Relaxed structures: TlCuS

In TlCuS, a fraction x of the Cu atoms was replaced by Ag. Every composition used one cell of 12 atoms with 4 of these sites, and the atoms and the lattice relaxed.

TlCuS (P4/nmm), relaxed in vdW-DF-C09 (SIESTA):
{"group": "P4/nmm", "origin": 2, "cell": {"a": 3.94, "c": 7.843}, "sites": [["Cu", "2a", 0.25, 0.75, 0], ["S", "2c", 0.25, 0.25, 0.1767], ["Tl", "2c", 0.25, 0.25, 0.6591]]}

Tl4Cu3AgS4 (I-42m), unstable to distortion according to a learned potential, relaxed in rVV10 (our DFT code):
{"group": "I-42m", "cell": {"a": 5.736, "c": 16.228}, "sites": [["Ag", "2a", 0, 0, 0], ["Cu", "2b", 0, 0, 0.5], ["Cu", "4c", 0, 0.5, 0], ["S", "8i", 0.2321, 0.2321, 0.5916], ["Tl", "8i", 0.2414, 0.2414, 0.8268]]}

Tl2CuAgS2 (P-4m2), relaxed in r2SCAN+rVV10 (our DFT code):
{"group": "P-4m2", "cell": {"a": 4.006, "c": 8.18}, "sites": [["Ag", "1a", 0, 0, 0], ["Cu", "1b", 0.5, 0.5, 0], ["S", "2g", 0, 0.5, 0.8077], ["Tl", "2g", 0, 0.5, 0.3462]]}

Tl2CuAgS2 (P-4m2), relaxed in rVV10 (our DFT code):
{"group": "P-4m2", "cell": {"a": 4.116, "c": 8.152}, "sites": [["Ag", "1a", 0, 0, 0], ["Cu", "1b", 0.5, 0.5, 0], ["S", "2g", 0, 0.5, 0.8042], ["Tl", "2g", 0, 0.5, 0.348]]}

Tl2CuAgS2 (P-4m2), relaxed in vdW-DF-C09 (SIESTA):
{"group": "P-4m2", "cell": {"a": 4.071, "c": 7.862}, "sites": [["Ag", "1a", 0, 0, 0], ["Cu", "1b", 0.5, 0.5, 0], ["S", "2g", 0, 0.5, 0.8032], ["Tl", "2g", 0, 0.5, 0.344]]}

Tl4CuAg3S4 (I-42m), unstable to distortion according to a learned potential, relaxed in rVV10 (our DFT code):
{"group": "I-42m", "cell": {"a": 5.954, "c": 15.971}, "sites": [["Ag", "2a", 0, 0, 0], ["Ag", "4c", 0, 0.5, 0], ["Cu", "2b", 0, 0, 0.5], ["S", "8i", 0.2291, 0.2291, 0.3986], ["Tl", "8i", 0.2406, 0.2406, 0.1747]]}

TlAgS (P4/nmm), relaxed in r2SCAN+rVV10 (our DFT code):
{"group": "P4/nmm", "origin": 2, "cell": {"a": 4.143, "c": 8.077}, "sites": [["Ag", "2a", 0.25, 0.75, 0], ["S", "2c", 0.25, 0.25, 0.2092], ["Tl", "2c", 0.25, 0.25, 0.6509]]}

TlAgS (P4/nmm), relaxed in rVV10 (our DFT code):
{"group": "P4/nmm", "origin": 2, "cell": {"a": 4.247, "c": 8.073}, "sites": [["Ag", "2a", 0.25, 0.75, 0], ["S", "2c", 0.25, 0.25, 0.213], ["Tl", "2c", 0.25, 0.25, 0.6494]]}
